Crystal record: As3AlN3P (P3m1)

As3AlN3P was built from In3AlN3P (P3m1; itself made from InN by substitution) by replacing In by As.

How was it computed?
The geometry is from r2SCAN (our DFT code, 500 eV cutoff) under symmetry constraints. Values from the hybrid HSE06 (our DFT code) and PBEsol (our DFT code) follow a separate relaxation.

Computing times, on virtual CPUs of a shared AMD EPYC server
Method | k-points | One run
r2SCAN (our DFT code) | 14×14×4 | 86 s on 1 CPU
PBEsol (our DFT code) | 14×14×4 | 67 s on 1 CPU
r2SCAN+rVV10 (VASP) | 14×14×4 | not given
HSE06 (our DFT code) | 11×11×3 | 61 s on 6 CPUs
HISS+SOC (our DFT code) | 11×11×3 | 3 min on 16 CPUs
One run is the wall time to compute the 8-atom cell from scratch, at fixed geometry with those k-points, plus any analysis of its bands, orbitals and charges, which differs between methods.

An atom moved by 1.0 Å as the cell relaxed, so its bonds may not be those that it was built with. The cell's proportions changed by 26% as it relaxed. A machine-learned potential finds that this structure, once disturbed, distorts and gains at least 180 meV per atom. The formation energy's elemental references include orthorhombic P. HSE06 tends to make a metal's bands too wide and its moments too large, so a GGA is often nearer to measurement. The density of states is a broadened average over interpolated bands, and can be 20% or more from the value at the Fermi level itself.

Where are the atoms?
The crystal is trigonal (P3m1). Its primitive cell in extended XYZ format, in Å:
8
Lattice="3.3217 0 0 -1.6609 2.8767 0 0 0 14.829" pbc="T T T"
N 0 0 6.671
N 1.661 0.959 4.459
N 1.661 0.959 8.978
Al 0 0 4.569
P 0 0 13.888
As 1.661 0.959 0.387
As 0 0 9.85
As 1.661 0.959 6.954

What is known of its stability?
At 0 K, r2SCAN finds it unstable, with imaginary vibration at the zone centre (down to 56i cm⁻¹). In r2SCAN it is unstable against its elements.

What does the calculation predict?
Property | r2SCAN | HSE06 | PBEsol
Formation energy (eV/atom) | 0.247 | 0.336 | 0.207
Volume per atom (Å³) | 17.71 | 18.67 | 16.82
Density of states at E_F (states/eV per atom) | 0.24 | 0.19 | 0.26
Highest phonon at Γ (cm⁻¹) | 644 | n/a | 639

It has no band gap in r2SCAN, and the states at the Fermi level are mainly As p and N p. It has none in HSE06 or HISS+SOC either.